Hexagonal Li2TaNbP2F2 from first principles

Li2TaNbP2F2 was built from LiNbNCl (P-6m2; itself made from NaNbO2 by substitution) by making a 3 + 3 superlattice of Nb and Ta (0001) planes (on the ordered crystal's own axes), then replacing N by P, then replacing Cl by F.

We optimised the atoms and lattice with plane-wave PBEsol, keeping the symmetry. For comparison we relaxed it with the machine-learned potential SevenNet-0.

Computing times, on virtual CPUs of a shared Intel Xeon (Granite Rapids) server
Method | k-points | One run
PBEsol | 11×11×1 | 2.4 min on 1 CPU
SevenNet-0 | n/a | under 1 s on 1 CPU
One run is the wall time to compute the 24-atom cell from scratch, at fixed geometry with those k-points, plus any analysis of its bands, orbitals and charges, which differs between methods.

An atom moved by 1.1 Å as the cell relaxed, so its bonds may not be those that it was built with. The cell's proportions changed by 25% as it relaxed. A machine-learned potential finds that this structure, once disturbed, distorts and gains at least 232 meV per atom. The density of states is a broadened average over interpolated bands, and can be 20% or more from the value at the Fermi level itself. The formation energy's elemental references include orthorhombic P.

data_Li2TaNbP2F2
_symmetry_space_group_name_H-M 'P-6m2'
_symmetry_Int_Tables_number 187
_cell_length_a 2.887
_cell_length_b 2.887
_cell_length_c 44.101
_cell_angle_alpha 90
_cell_angle_beta 90
_cell_angle_gamma 120
loop_
_atom_site_label
_atom_site_fract_x
_atom_site_fract_y
_atom_site_fract_z
Li1 0.3333 0.6667 0.0729
Li2 0.3333 0.6667 0.2657
Li3 0.3333 0.6667 0.4056
P1 0 0 0.1261
P2 0 0 0.2152
P3 0 0 0.4556
F1 0.6667 0.3333 0.2849
F2 0.6667 0.3333 0.0564
F3 0.6667 0.3333 0.3858
Ta1 0.6667 0.3333 0.1708
Nb1 0.6667 0.3333 0.5
Nb2 0 0 0.3357
Ta2 0 0 0

Formation energy (eV/atom): PBEsol gives −1.100, SevenNet-0 gives −1.253
Volume per atom (Å³): PBEsol gives 13.26, SevenNet-0 gives 13.62
Density of states within 0.4 eV of E_F (states/eV per atom): PBEsol gives 0.43

It has no band gap in PBEsol, and the states at the Fermi level are mainly Nb d, Ta d and P p.

At 0 K, SevenNet-0 finds it unstable, with imaginary vibration at the zone centre (down to 89i cm⁻¹).